Trigonal Ge2TaSbTe5 from first principles

This crystal was built from Ge2VSbTe5 (P3m1; itself made from Ge2Sb2Te5 by substitution) by replacing V by Ta.

How was it computed?
VASP relaxed the cell in rev-vdW-DF2, with PBE PAW potentials (Ge_d, Sb, Te, Ta_pv), a 500 eV cutoff, Gaussian smearing of 0.1 eV.

Computing times, on virtual CPUs of a shared server
Method | k-points | One run
rev-vdW-DF2 (VASP) | 9×9×2 | 4.2 min on 8 CPUs
HSEsol (VASP) | 5×5×1 | 5.4 min on 8 CPUs
One run is the wall time to compute the 9-atom cell from scratch, at fixed geometry with those k-points, plus any analysis of its bands, orbitals and charges, which differs between methods.

The cell's proportions changed by 24% as it relaxed. A machine-learned potential finds that this structure, once disturbed, distorts and gains at least 20 meV per atom. The density of states is a broadened average over interpolated bands, and can be 20% or more from the value at the Fermi level itself.

Where are the atoms?
The crystal is trigonal (P3m1). Its primitive cell in POSCAR format:
Ge2TaSbTe5
1.0
1.956 0 3.3878
1.956 0 -3.3878
0 19.3693 0
Ta Ge Sb Te
1 2 1 5
Direct
0 0 0.317
0.3333 0.6667 0.891
0.6667 0.3333 0.1013
0 0 0.6645
0 0 0.0197
0.6667 0.3333 0.8079
0.3333 0.6667 0.2278
0.3333 0.6667 0.5653
0.6667 0.3333 0.4056

What does the calculation predict?
Property | rev-vdW-DF2
Formation energy (eV/atom) | −0.044
Volume per atom (Å³) | 28.52
Density of states at E_F (states/eV per atom) | 0.60

It has no band gap in rev-vdW-DF2, and the states at the Fermi level are mainly Ta d and Te p.